Relaxed structures: MgSiO3

The amount of Au in MgSiO3 was varied, by putting it in place of one Si atom in cells of 40 and 20 atoms. In each cell the atoms and the lattice relaxed.

Au substituting for Si in MgSiO3 (R-3), 12.5% Au, spin-polarized, relaxed in HSE06:
40
Lattice="-4.7812 2.7767 -4.5127 0.0308 -5.5796 -4.5615 -4.7965 -2.75 4.5454" pbc="T T T"
Mg -4.761 -2.787 -7.172
O -3.895 -3.958 -5.536
O -6.202 -2.968 -5.533
O -4.191 -1.447 -5.527
Si -2.366 -4.172 -4.665
Si -4.774 -0.01 -4.653
Si -7.156 -4.189 -4.645
Si -4.773 -2.786 -4.414
O -2.929 -5.515 -3.577
O -7.794 -5.49 -3.531
O -5.71 -4.007 -3.526
O -0.917 -4.047 -3.546
O -8.016 -3.015 -3.537
O -3.242 -2.996 -3.533
O -5.375 -1.346 -3.538
O -3.362 0.155 -3.541
O -5.602 1.209 -3.524
Mg -4.733 -5.546 -2.695
Mg -2.405 -1.385 -2.694
Mg -7.174 -1.431 -2.639
Mg -7.188 -4.21 -1.901
Mg -2.309 -4.183 -1.92
Mg -4.813 0.082 -1.908
O -4.052 -4.522 -1.111
O -3.713 -1.338 -1.069
O -3.907 -6.861 -0.99
O -6.231 -5.71 -0.975
O -1.513 -2.552 -1.013
O -6.513 -2.54 -1.029
O -8.67 -1.501 -0.976
O -1.743 -0.006 -0.98
O -6.579 -0.036 -0.941
Au -4.738 -2.747 -0.167
Si -4.746 -5.646 0.065
Si -2.297 -1.309 0.091
Si -7.249 -1.33 0.159
O -5.373 -4.231 1.01
O -3.165 -2.563 1.02
O -5.839 -1.458 1.176
Mg -4.807 -2.758 2.64

Au substituting for Si in MgSiO3 (R-3), 12.5% Au, spin-polarized, relaxed in PBEsol:
40
Lattice="-4.8039 2.7906 -4.5201 0.0298 -5.6042 -4.5657 -4.8202 -2.7656 4.5526" pbc="T T T"
Mg -4.785 -2.798 -7.18
O -3.916 -3.974 -5.547
O -6.231 -2.981 -5.544
O -4.213 -1.455 -5.539
Si -7.192 -4.208 -4.654
Si -2.379 -4.19 -4.673
Si -4.797 -0.01 -4.664
Si -4.797 -2.798 -4.414
O -2.94 -5.535 -3.572
O -7.833 -5.514 -3.53
O -0.923 -4.064 -3.544
O -5.74 -4.026 -3.522
O -8.054 -3.034 -3.534
O -3.259 -3.011 -3.529
O -5.4 -1.351 -3.535
O -3.383 0.158 -3.539
O -5.629 1.215 -3.525
Mg -4.756 -5.576 -2.702
Mg -2.416 -1.388 -2.702
Mg -7.212 -1.437 -2.648
Mg -7.222 -4.232 -1.901
Mg -2.322 -4.199 -1.918
Mg -4.839 0.08 -1.909
O -4.07 -4.552 -1.111
O -3.721 -1.334 -1.074
O -3.93 -6.893 -0.997
O -6.261 -5.738 -0.98
O -6.558 -2.551 -1.031
O -1.52 -2.562 -1.02
O -8.71 -1.51 -0.984
O -1.75 -0.007 -0.989
O -6.613 -0.038 -0.95
Au -4.762 -2.761 -0.177
Si -4.77 -5.673 0.072
Si -2.309 -1.315 0.095
Si -7.284 -1.339 0.164
O -5.398 -4.258 1.024
O -3.178 -2.571 1.032
O -5.873 -1.469 1.189
Mg -4.83 -2.775 2.629

Au substituting for Si in MgSiO3 (R-3), 12.5% Au, spin-polarized, relaxed in r2SCAN:
40
Lattice="-4.791 2.7832 -4.5118 0.0302 -5.5902 -4.5585 -4.8059 -2.7569 4.5437" pbc="T T T"
Mg -4.771 -2.791 -7.16
O -3.903 -3.967 -5.536
O -6.215 -2.973 -5.532
O -4.199 -1.45 -5.526
Si -2.371 -4.179 -4.668
Si -4.784 -0.01 -4.658
Si -7.171 -4.197 -4.649
Si -4.783 -2.791 -4.404
O -2.935 -5.522 -3.571
O -7.814 -5.501 -3.527
O -0.917 -4.057 -3.541
O -5.72 -4.018 -3.519
O -8.031 -3.023 -3.532
O -3.249 -2.999 -3.526
O -5.388 -1.349 -3.531
O -3.372 0.155 -3.537
O -5.614 1.216 -3.52
Mg -4.743 -5.562 -2.69
Mg -2.408 -1.385 -2.69
Mg -7.193 -1.431 -2.637
Mg -7.203 -4.22 -1.906
Mg -2.315 -4.191 -1.924
Mg -4.824 0.081 -1.913
O -4.054 -4.542 -1.109
O -3.71 -1.325 -1.074
O -3.917 -6.878 -0.994
O -6.244 -5.72 -0.977
O -1.517 -2.56 -1.013
O -6.543 -2.546 -1.032
O -8.69 -1.502 -0.98
O -1.74 -0.006 -0.983
O -6.591 -0.036 -0.945
Au -4.749 -2.753 -0.179
Si -4.755 -5.659 0.072
Si -2.3 -1.309 0.096
Si -7.266 -1.333 0.165
O -5.385 -4.25 1.021
O -3.166 -2.563 1.028
O -5.857 -1.459 1.181
Mg -4.815 -2.765 2.621

Au substituting for Si in MgSiO3 (R-3), 25% Au, spin-polarized, relaxed in HSE06:
20
Lattice="2.4104 -4.2071 0.0383 -2.4632 -4.2376 0.0592 -2.389 1.4967 -9.1197" pbc="T T T"
Si -2.455 -4.143 -8.914
O -0.895 -4.337 -8.056
O -3.023 -2.682 -8.063
O -0.95 -1.142 -8.098
Mg 0.005 -2.705 -7.196
Mg -2.429 -1.324 -6.5
O -1.323 -2.621 -5.579
O -1.742 0.275 -5.601
O -1.703 -5.762 -5.489
Au -2.474 -4.158 -4.63
Si -0.035 -2.728 -4.399
O -0.865 -4.023 -3.471
O -1.008 -7.122 -3.385
O -0.637 -1.5 -3.326
Mg -0.044 -5.604 -2.542
Mg -2.501 -4.257 -1.778
O -1.533 -5.797 -0.89
O 0.542 -4.274 -0.935
O -1.61 -2.632 -0.929
Si -0.04 -2.816 -0.085

Au substituting for Si in MgSiO3 (R-3), 25% Au, spin-polarized, relaxed in PBEsol:
20
Lattice="2.4236 -4.2277 0.037 -2.4725 -4.2559 0.0554 -2.4056 1.4992 -9.1323" pbc="T T T"
Si -2.466 -4.164 -8.928
O -0.899 -4.361 -8.065
O -3.037 -2.695 -8.072
O -0.959 -1.149 -8.104
Mg 0.004 -2.72 -7.216
Mg -2.443 -1.333 -6.513
O -1.328 -2.63 -5.589
O -1.768 0.279 -5.614
O -1.708 -5.804 -5.503
Au -2.489 -4.182 -4.648
Si -0.039 -2.744 -4.397
O -0.871 -4.042 -3.463
O -1.02 -7.163 -3.378
O -0.637 -1.515 -3.317
Mg -0.044 -5.634 -2.55
Mg -2.507 -4.273 -1.8
O -1.533 -5.82 -0.904
O 0.549 -4.295 -0.945
O -1.616 -2.641 -0.939
Si -0.037 -2.827 -0.094

Au substituting for Si in MgSiO3 (R-3), 25% Au, spin-polarized, relaxed in r2SCAN:
20
Lattice="2.416 -4.2182 0.0366 -2.4684 -4.2484 0.0568 -2.396 1.4964 -9.115" pbc="T T T"
Si -2.46 -4.157 -8.906
O -0.897 -4.35 -8.051
O -3.03 -2.694 -8.057
O -0.951 -1.148 -8.091
Mg 0.005 -2.715 -7.194
Mg -2.435 -1.331 -6.508
O -1.323 -2.617 -5.576
O -1.767 0.274 -5.603
O -1.697 -5.795 -5.492
Au -2.482 -4.174 -4.642
Si -0.039 -2.739 -4.388
O -0.864 -4.036 -3.458
O -1.018 -7.143 -3.374
O -0.641 -1.513 -3.316
Mg -0.044 -5.623 -2.535
Mg -2.504 -4.265 -1.799
O -1.535 -5.808 -0.897
O 0.548 -4.282 -0.941
O -1.613 -2.638 -0.934
Si -0.038 -2.821 -0.096
